Computed properties of Ta4NbMo (Amm2)

Ta4NbMo was derived from Nb5Mo (Cmmm) by replacing 80% of the Nb by Ta in an ordered pattern.

The geometry is from r2SCAN (VASP, 450 eV cutoff) under symmetry constraints. Values from PBEsol (Quantum ESPRESSO) and the machine-learned potential PET-OMAD-S follow a separate relaxation.

Computing times, on virtual CPUs of a shared Intel Xeon server
Method | k-points | One run
r2SCAN (VASP) | 11×8×11 | not given
PBEsol (Quantum ESPRESSO) | 11×8×11 | 4.4 min on 8 CPUs
PET-OMAD-S | n/a | under 1 s on 1 CPU
One run is the wall time to compute the 6-atom cell from scratch, at fixed geometry with those k-points, plus any analysis of its bands, orbitals and charges, which differs between methods.

The density of states is a broadened average over interpolated bands, and can be 20% or more from the value at the Fermi level itself. The k-mesh alone can make changes of about 3% in the density of states, so its trend here is hardly resolved.

The crystal is orthorhombic (Amm2). Its primitive cell in POSCAR format:
Ta4NbMo
1.0
3.2695 0 0
0 0 4.6665
1.6347 -6.9212 0
Ta Nb Mo
4 1 1
Direct
0.0005 0 0.9991
0.331 0 0.338
0.162 0.5 0.676
0.8393 0.5 0.3214
0.6679 0 0.6642
0.4994 0.5 0.0012

Property | Method and value
Formation energy (eV/atom) | r2SCAN gives −0.061, PBEsol gives −0.060, PET-OMAD-S gives −0.058
Volume per atom (Å³) | r2SCAN gives 17.60, PBEsol gives 17.14, PET-OMAD-S gives 17.19
Bulk modulus (GPa) | PET-OMAD-S gives 180
Density of states within 0.4 eV of E_F (states/eV per atom) | r2SCAN gives 1.13, PBEsol gives 1.15

It has no band gap in r2SCAN.

At 0 K, PET-OMAD-S finds no imaginary vibration in a supercell of 48 atoms. Its r2SCAN energy of mixing from Nb5Mo and Ta5Mo in the Cmmm structure is −8 meV/atom.